Relaxed structures from a DFT study of I on Te's site in As2Te3 (C2/m)

They can include metastable forms and reference structures, such as a clean host or a free molecule. Learned potentials proposed many of the starting structures, and made any amorphous part.

A periodic cell (As20ITe29, charge -1), relaxed in DD-RSH-CAM:
50
Lattice="-0.8559 0 9.9521 7.3066 -10.0542 0.0239 7.3066 10.0542 0.0239" pbc="T T T"
Te 12.799 -0.001 0.26
Te 5.49 -5.975 0.365
Te 5.375 -1.982 0.375
Te 5.375 1.981 0.374
Te 5.493 5.972 0.363
As 10.311 -4.068 1.413
As 2.854 -2.023 1.367
As 10.32 -0.003 1.401
As 2.856 2.023 1.365
As 10.308 4.067 1.416
Te 7.36 -7.969 2.757
Te 7.365 7.971 2.76
Te 7.618 -3.954 2.892
Te 7.756 -0.004 2.921
Te 7.616 3.95 2.895
Te 3.707 -3.95 3.443
Te 11.272 -2.053 3.436
Te 11.271 2.049 3.442
Te 3.708 3.946 3.446
I 3.697 -0.003 3.488
As 8.532 -6.037 4.28
As 8.533 6.033 4.282
As 8.808 -2.005 4.375
As 0.233 0.002 4.395
As 8.805 1.998 4.378
As 12.46 0 5.318
As 5.081 -6.024 5.619
As 5.09 6.022 5.62
As 5.087 -2.024 5.723
As 5.085 2.019 5.719
Te 9.982 -4.044 6.656
Te 2.659 -2.022 6.702
Te 2.659 2.019 6.701
Te 9.974 4.04 6.657
Te 9.682 -0.004 6.899
Te 6.145 -8.072 6.957
Te 6.154 8.069 6.959
Te 6.173 -4.017 7.18
Te 6.056 -0.001 7.227
Te 6.175 4.01 7.176
As 10.912 -1.906 8.439
As 10.903 1.903 8.439
As 3.515 -0.001 8.508
As 3.698 -3.993 8.613
As 3.699 3.993 8.608
Te 8.431 -6.022 9.706
Te 8.481 -2.031 9.749
Te 1.002 -0.002 9.653
Te 8.429 6.017 9.711
Te 8.476 2.025 9.752
